Computed properties of Mn7PtPd6 (P4/mmm)

This crystal was derived from Fe7PtPd6 (P4/mmm; itself made from FePd by substitution) by replacing Fe by Mn.

PBEsol: plane-wave DFT (Quantum ESPRESSO), gave the structure

Computing times, on virtual CPUs of a shared server
Method | k-points | One run
PBEsol (Quantum ESPRESSO) | 12×12×1 | 3.1 min on 16 CPUs
One run is the wall time to compute the 14-atom cell from scratch, at fixed geometry with those k-points, plus any analysis of its bands, orbitals and charges, which differs between methods.

The density of states is a broadened average over interpolated bands, and can be 20% or more from the value at the Fermi level itself. The formation energy's elemental references include antiferromagnetic fcc Mn. The spins were started parallel, and another order may lie lower.

The crystal is tetragonal (P4/mmm). Its primitive cell in fractional coordinates:
a, b, c = 2.922, 2.922, 23.618 Å; α, β, γ = 90°, 90°, 90°
Mn 0 0 0.8574
Mn 0 0 0
Mn 0 0 0.1426
Mn 0 0 0.2853
Mn 0 0 0.4282
Mn 0 0 0.5718
Mn 0 0 0.7147
Pd 0.5 0.5 0.9288
Pd 0.5 0.5 0.0712
Pd 0.5 0.5 0.2138
Pd 0.5 0.5 0.3565
Pd 0.5 0.5 0.6435
Pd 0.5 0.5 0.7862
Pt 0.5 0.5 0.5

Formation energy (eV/atom): PBEsol gives −0.132
Spin moment per atom (μB): PBEsol gives 2.19
Volume per atom (Å³): PBEsol gives 14.40
Density of states within 0.4 eV of E_F (states/eV per atom): PBEsol gives 0.48

It has no band gap in PBEsol. In GPAW, PBEsol gives a formation energy of −0.075 eV/atom and a density of states within 0.4 eV of E_F of 0.52 states/eV per atom. The machine-learned potential MACE-MPA-0 has no result, as it relaxes the crystal to another structure.